Relaxed structures: In2GaSe3

Sheets with different numbers of layers were taken from layered In2GaSe3, stacked as in the bulk. Each sheet stands free in vacuum, and its atoms and in-plane lattice relaxed.

A sheet of In2GaSe3 (Cm), 1 layer, relaxed in PBE+D3(BJ) (GPAW):
12
Lattice="10.4077 -0.0037 0 -0.7403 3.8587 0 0 0 18.3634" pbc="T T F"
Se 2.123 0.407 6.487
Se 5.237 3.005 6.546
Se 8.991 1.725 6.672
Ga 0.04 0.008 7.765
In 2.938 2.564 7.788
In 6.688 1.283 7.948
In 0.011 0.002 10.394
Ga 6.709 1.287 10.574
In 2.982 2.573 10.559
Se 8.863 1.7 11.708
Se 5.319 3.021 11.741
Se 2.192 0.421 11.872

A sheet of In2GaSe3 (Cm), 2 layers, relaxed in PBE+D3(BJ) (GPAW):
24
Lattice="10.4157 -0.0039 0 -0.741 3.8622 0 0 0 26.5752" pbc="T T F"
Se 2.119 0.406 6.476
Se 5.247 3.009 6.545
Se 8.996 1.726 6.675
Ga 0.04 0.008 7.763
In 2.939 2.566 7.769
In 6.692 1.284 7.951
In 0.014 0.003 10.392
In 2.985 2.575 10.537
Ga 6.712 1.288 10.577
Se 8.873 1.702 11.702
Se 5.312 3.021 11.73
Se 2.204 0.423 11.849
Se 7.364 3.415 14.725
Se 0.787 2.153 14.776
Se 4.555 0.874 14.877
In 8.911 1.71 16.025
Ga 5.268 3.013 15.974
In 2.253 0.432 16.159
In 5.239 3.007 18.604
Ga 2.272 0.436 18.785
In 8.954 1.718 18.792
Se 4.426 0.849 19.919
Se 0.884 2.172 19.954
Se 7.415 3.425 20.094
